Computed properties of Ti5Se3S (Cm)

This crystal was built from Ti5Se4 (I4/m) by replacing 25% of the Se by S in an ordered pattern.

r2SCAN: meta-GGA DFT (VASP), gave the structure
PBEsol: plane-wave DFT (VASP), relaxed for itself
PET-OMAD-S: machine-learned potential, relaxed for itself

Computing times, on virtual CPUs of a shared Intel Xeon server
Method | k-points | One run
r2SCAN (VASP) | 9×9×9 | 3.5 min on 8 CPUs
PBEsol (VASP) | 9×9×9 | 3.5 min on 4 CPUs
TM (VASP) | 9×9×9 | 27 min on 8 CPUs
PET-OMAD-S | n/a | under 1 s on 1 CPU
One run is the wall time to compute the 9-atom cell from scratch, at fixed geometry with those k-points, plus any analysis of its bands, orbitals and charges, which differs between methods.

The formation energy's elemental references include the S8 molecule. The density of states is a broadened average over interpolated bands, and can be 20% or more from the value at the Fermi level itself. The k-mesh alone can make changes of about 3% in the density of states, so its trend here is hardly resolved.

The crystal is monoclinic (Cm). Its primitive cell in POSCAR format:
Ti5Se3S
1.0
0 0 -3.4613
4.8558 -4.7656 -1.7307
-4.848 -4.7583 1.7307
Ti S Se
5 1 3
Direct
0.9998 0.0004 0.9999
0.6299 0.0738 0.3335
0.368 0.9393 0.6753
0.6895 0.6817 0.0607
0.3053 0.317 0.9275
0.7438 0.1954 0.683
0.2679 0.7911 0.327
0.9403 0.3352 0.2159
0.0555 0.6662 0.7773

At 0 K, PET-OMAD-S finds no imaginary vibration in a supercell of 18 atoms.

Property | Method and value
Formation energy (eV/atom) | r2SCAN gives −1.240, PBEsol gives −1.205, PET-OMAD-S gives −1.216
Volume per atom (Å³) | r2SCAN gives 17.77, PBEsol gives 17.09, PET-OMAD-S gives 17.15
Bulk modulus (GPa) | PET-OMAD-S gives 89
Density of states within 0.4 eV of E_F (states/eV per atom) | r2SCAN gives 0.73, PBEsol gives 0.73

It has no band gap in r2SCAN, and the states at the Fermi level are mainly Ti d. The tight-binding model GFN1-xTB has no result, as it failed a test of convergence.